Relaxed structures: VSi2

The amount of Ge in VSi2 was varied, by putting it in place of one Si atom in cells of 27 and 9 atoms. In each cell the atoms and the lattice relaxed.

Ge substituting for Si in VSi2 (P6222), 5.56% Ge, relaxed in r2SCAN (VASP):
27
Lattice="4.5455 0 6.3392 -2.2735 3.9375 6.3397 -2.2735 -3.9375 6.3397" pbc="T T T"
Si -0.002 -1.282 3.17
Si -0.018 1.262 3.172
V -1.139 -1.97 5.281
Si 1.107 -0.639 5.284
Si -1.108 0.646 5.279
Si -1.166 -3.3 7.395
V 1.147 -1.974 7.378
Si -1.128 -0.627 7.369
Si 3.438 -0.637 7.395
Si 1.108 0.637 7.4
V -1.137 1.97 7.395
Ge -0.001 -1.295 9.509
V -2.286 0.006 9.508
V 2.284 0.006 9.511
Si -0.001 1.312 9.509
V -0.001 3.924 9.509
Si 1.165 -3.3 11.624
V -1.149 -1.974 11.641
Si -3.44 -0.637 11.624
Si 1.127 -0.627 11.65
Si -1.109 0.637 11.619
V 1.136 1.97 11.624
V 1.137 -1.97 13.738
Si -1.108 -0.639 13.735
Si 1.106 0.646 13.739
Si 0 -1.282 15.849
Si 0.017 1.262 15.847

Ge substituting for Si in VSi2 (P6222), 5.56% Ge, relaxed in PBEsol (VASP):
27
Lattice="4.5367 0 6.3351 -2.2687 3.9294 6.3354 -2.2687 -3.9294 6.3354" pbc="T T T"
Si -0.002 -1.284 3.168
Si -0.017 1.266 3.169
V -1.136 -1.966 5.277
Si 1.11 -0.64 5.28
Si -1.109 0.648 5.276
Si -1.158 -3.29 7.39
V 1.145 -1.97 7.374
Si -1.13 -0.63 7.365
Si 3.427 -0.639 7.39
Si 1.111 0.639 7.395
V -1.135 1.965 7.39
Ge 0 -1.296 9.503
V -2.281 0.006 9.501
V 2.28 0.006 9.505
Si 0 1.313 9.503
V 0 3.916 9.503
Si 1.158 -3.29 11.616
V -1.145 -1.97 11.632
Si -3.427 -0.639 11.616
Si 1.129 -0.63 11.64
Si -1.111 0.639 11.611
V 1.134 1.965 11.616
V 1.135 -1.966 13.729
Si -1.11 -0.64 13.726
Si 1.109 0.648 13.73
Si 0.001 -1.284 15.838
Si 0.017 1.266 15.837

Ge substituting for Si in VSi2 (P6222), 16.7% Ge, relaxed in r2SCAN (VASP):
9
Lattice="4.5748 0 -0.0015 -2.2874 3.9625 0.0007 -0.0021 0 6.3631" pbc="T T T"
V -1.13 1.976 1.043
Si 1.155 3.337 1.031
Si 1.113 0.645 1.066
Si -0.001 1.283 3.182
Ge 2.286 2.655 3.181
V -0.001 3.959 3.182
Si 3.46 0.645 5.295
V 1.128 1.976 5.321
Si -1.158 3.337 5.332

Ge substituting for Si in VSi2 (P6222), 16.7% Ge, relaxed in PBEsol (VASP):
9
Lattice="4.5641 0 -0.0012 -2.282 3.9528 0.0006 -0.0017 0 6.3577" pbc="T T T"
V -1.129 1.971 1.043
Si 1.148 3.324 1.032
Si 1.114 0.646 1.065
Si -0.001 1.286 3.179
Ge 2.281 2.646 3.178
V -0.001 3.95 3.179
Si 3.448 0.646 5.291
V 1.127 1.971 5.314
Si -1.15 3.324 5.326

Ge substituting for Si in VSi2 (P6222), 16.7% Ge, relaxed in LDA (GPAW):
9
Lattice="4.5387 0 0.0001 -2.2694 3.9301 0 0.0001 0 6.3206" pbc="T T T"
V -1.123 1.96 1.038
Si 1.14 3.304 1.026
Si 1.109 0.644 1.06
Si 0 1.28 3.16
Ge 2.269 2.628 3.16
V 0 3.927 3.16
Si 3.43 0.644 5.261
V 1.123 1.96 5.282
Si -1.14 3.304 5.295
